Relaxed structures: Ge2BiSbTe5

The Ge and Sb atoms of Ge2BiSbTe5 were arranged in different patterns on the sites that they share. All patterns used one cell of 18 atoms with 6 of these sites, and the atoms and the lattice relaxed.

Ge2BiSbTe5 (P1), relaxed in PBEsol:
18
Lattice="0.0483 -3.0169 -6.739 6.7735 3.0179 -0.0574 6.7348 -6.0582 6.693" pbc="T T T"
Ge 2.511 -3.025 -5.451
Te 5.527 -3.029 -4.2
Bi 5.431 -0.002 -3.893
Sb 8.233 -3.034 -2.919
Te 1.544 -3.024 -2.67
Te 4.103 -6.004 -1.207
Te 4.099 0.043 -1.213
Te 6.83 -3.047 -0.064
Ge 6.644 -6.035 -0.036
Te 0.051 -0.018 -0.012
Ge 6.639 0.012 -0.042
Te 9.474 -6.08 1.191
Te 2.696 -3.051 1.243
Ge 9.241 -3.036 1.236
Te 5.483 -6.058 2.544
Bi 5.388 -3.031 2.852
Sb 8.189 -6.063 3.826
Te 8.274 -3.035 4.018

Ge2BiSbTe5 (P1), P1 order with 44% unlike pairs, relaxed in PBEsol:
18
Lattice="0.0512 -3.0137 -6.7118 6.8134 3.0755 -0.0876 6.685 -6.0396 6.6575" pbc="T T T"
Ge 2.473 -3.079 -5.398
Te 5.549 -2.98 -4.234
Bi 5.452 0.016 -3.882
Sb 8.261 -3.039 -2.916
Te 1.53 -2.914 -2.687
Te 4.121 -5.739 -1.263
Te 4.069 0.174 -1.261
Te 6.757 -2.923 -0.145
Ge 6.591 -0.02 -0.109
Ge 6.626 -6.2 0.006
Te 9.423 -6.049 1.202
Sb 9.277 -3.115 1.244
Te 2.669 -2.923 1.216
Te 5.557 -6.042 2.588
Bi 5.363 -3.043 2.792
Ge 8.19 -6.136 3.85
Te 8.253 -2.987 4.041
Te 6.754 -6 6.567
